Crystal record: RbRuF6 (Fm-3m)

This crystal was built from NaRuF6 (Fm-3m) by replacing Na by Rb.

The geometry is from HSE06 (our DFT code, 420 eV cutoff) under symmetry constraints. Single-point runs followed with PBEsol+SOC (VASP). Values from r2SCAN (our DFT code) and the machine-learned potential SevenNet-0 follow a separate relaxation.

Computing times, on virtual CPUs of a shared AMD EPYC server
Method | k-points | One run
HSE06 (our DFT code) | 5×5×5 | 99 s on 4 CPUs
r2SCAN (our DFT code) | 5×5×5 | 35 s on 1 CPU
PBEsol+SOC (VASP) | 5×5×5 | not given
r2SCAN+D3(BJ)-ATM (our DFT code) | 5×5×5 | 27 s on 1 CPU
OFR2 (VASP) | 5×5×5 | not given
HSE03 (our DFT code) | 3×3×3 | 61 s on 1 CPU
SevenNet-0 | n/a | under 1 s on 1 CPU
One run is the wall time to compute the 8-atom cell from scratch, at fixed geometry with those k-points, plus any analysis of its bands, orbitals and charges, which differs between methods. Semilocal runs correct the energies, forces and stresses of HSE03 (our DFT code) for a coarse k-mesh, and a single run's time leaves them out.

Bulk RbRuF6 was computed with parallel spins. At its relaxed geometry under PBEsol, the lower of two antiparallel starts ends within 15 meV per magnetic atom, so the true order is left open.

The crystal is cubic, Fm-3m (No. 225), with a = 9.368 Å. Its sites are F 24e (0, 0, 0.302); Rb 4a (0, 0, 0); Ru 4b (0, 0, 1/2). Rb has 6 F at 2.83 Å; Ru has 6 F at 1.85 Å.

Band gap (eV): HSE06 gives 3.92, r2SCAN gives 2.26, PBEsol+SOC gives 1.23
Formation energy (eV/atom): HSE06 gives −2.273, r2SCAN gives −2.357, SevenNet-0 gives −2.081
Spin moment per atom (μB): HSE06 gives 0.38, r2SCAN gives 0.38, PBEsol+SOC gives 0.37
Volume per atom (Å³): HSE06 gives 25.69, r2SCAN gives 25.38, SevenNet-0 gives 26.65
Bulk modulus (GPa): SevenNet-0 gives 13
Shear modulus (GPa): SevenNet-0 gives 4

LDA in the program GPAW disagrees on the volume per atom, giving 22.87 Å³. PBEsol+DMFT in the program w2dynamics has no result, as its self-consistent loop didn't settle.

A sample of this composition has been made, with a cell that fits R-3 (quoted by Mazej et al., 2007).

At 0 K, HSE06 finds no imaginary vibration at the zone centre, though PBEsol in our DFT code finds a vibration that is very soft or unstable.